Relaxed structures: Nb6WAl

In Nb6WAl, one Al atom in 4 was replaced by Ga or Cd. All runs used one cell of 32 atoms, in which the atoms and the lattice relaxed.

Nb6WAl (Pm-3), relaxed in OFR2 (VASP):
{"group": "Pm-3", "cell": {"a": 5.165}, "sites": [["Al", "1b", 0.5, 0.5, 0.5], ["Nb", "6f", 0, 0.5, 0.2453], ["W", "1a", 0, 0, 0]]}

Nb6WAl (Pm-3), relaxed in HSE06 (our DFT code):
{"group": "Pm-3", "cell": {"a": 5.178}, "sites": [["Al", "1b", 0.5, 0.5, 0.5], ["Nb", "6f", 0, 0.5, 0.2438], ["W", "1a", 0, 0, 0]]}

Ga substituting for Al in Nb6WAl (Pm-3), 1 in 4, relaxed in r2SCAN (our DFT code):
{"group": "Im-3", "cell": {"a": 10.386}, "sites": [["Al", "6b", 0, 0, 0.5], ["Ga", "2a", 0, 0, 0], ["Nb", "24g", 0, 0.1276, 0.2497], ["Nb", "24g", 0, 0.3724, 0.2501], ["W", "8c", 0.25, 0.25, 0.25]]}

Ga substituting for Al in Nb6WAl (Pm-3), 1 in 4, relaxed in PBEsol (our DFT code):
{"group": "Im-3", "cell": {"a": 10.305}, "sites": [["Al", "6b", 0, 0, 0.5], ["Ga", "2a", 0, 0, 0], ["Nb", "24g", 0, 0.1275, 0.2496], ["Nb", "24g", 0, 0.3726, 0.2502], ["W", "8c", 0.25, 0.25, 0.25]]}

Ga substituting for Al in Nb6WAl (Pm-3), 1 in 4, relaxed in OFR2 (VASP):
{"group": "Im-3", "cell": {"a": 10.323}, "sites": [["Al", "6b", 0, 0, 0.5], ["Ga", "2a", 0, 0, 0], ["Nb", "24g", 0, 0.1274, 0.2496], ["Nb", "24g", 0, 0.3727, 0.2502], ["W", "8c", 0.25, 0.25, 0.25]]}

Ga substituting for Al in Nb6WAl (Pm-3), 1 in 4, relaxed in HSE06 (our DFT code):
{"group": "Im-3", "cell": {"a": 10.352}, "sites": [["Al", "6b", 0, 0, 0.5], ["Ga", "2a", 0, 0, 0], ["Nb", "24g", 0, 0.1281, 0.2498], ["Nb", "24g", 0, 0.3719, 0.2501], ["W", "8c", 0.25, 0.25, 0.25]]}

Cd substituting for Al in Nb6WAl (Pm-3), 1 in 4, relaxed in r2SCAN (our DFT code):
{"group": "Im-3", "cell": {"a": 10.414}, "sites": [["Al", "6b", 0, 0, 0.5], ["Cd", "2a", 0, 0, 0], ["Nb", "24g", 0, 0.1283, 0.2541], ["Nb", "24g", 0, 0.3726, 0.25], ["W", "8c", 0.25, 0.25, 0.25]]}

Cd substituting for Al in Nb6WAl (Pm-3), 1 in 4, relaxed in PBEsol (our DFT code):
{"group": "Im-3", "cell": {"a": 10.332}, "sites": [["Al", "6b", 0, 0, 0.5], ["Cd", "2a", 0, 0, 0], ["Nb", "24g", 0, 0.1282, 0.2539], ["Nb", "24g", 0, 0.3727, 0.2499], ["W", "8c", 0.25, 0.25, 0.25]]}

Cd substituting for Al in Nb6WAl (Pm-3), 1 in 4, relaxed in OFR2 (VASP):
{"group": "Im-3", "cell": {"a": 10.351}, "sites": [["Al", "6b", 0, 0, 0.5], ["Cd", "2a", 0, 0, 0], ["Nb", "24g", 0, 0.1281, 0.254], ["Nb", "24g", 0, 0.3728, 0.2499], ["W", "8c", 0.25, 0.25, 0.25]]}

Cd substituting for Al in Nb6WAl (Pm-3), 1 in 4, relaxed in HSE06 (our DFT code):
{"group": "Im-3", "cell": {"a": 10.38}, "sites": [["Al", "6b", 0, 0, 0.5], ["Cd", "2a", 0, 0, 0], ["Nb", "24g", 0, 0.1287, 0.2542], ["Nb", "24g", 0, 0.372, 0.2502], ["W", "8c", 0.25, 0.25, 0.25]]}
